Relaxed structures: La2O3

In La2O3, every La atom was replaced by Y, Gd or Lu. Each began in the structure of La2O3, and the atoms and the lattice relaxed within its symmetry.

Lu2O3 (P-3m1), relaxed in PBEsol (VASP):
{"group": "P-3m1", "cell": {"a": 3.528, "c": 5.645}, "sites": [["Lu", "2d", "1/3", "2/3", 0.2494], ["O", "1a", 0, 0, 0], ["O", "2d", "1/3", "2/3", 0.6461]]}

Gd2O3 (P-3m1), held on the lattice of La2O3, spin-polarized, relaxed in PBEsol (VASP):
{"group": "P-3m1", "cell": {"a": 3.905, "c": 6.036}, "sites": [["Gd", "2d", "1/3", "2/3", 0.2564], ["O", "1a", 0, 0, 0], ["O", "2d", "1/3", "2/3", 0.6438]]}
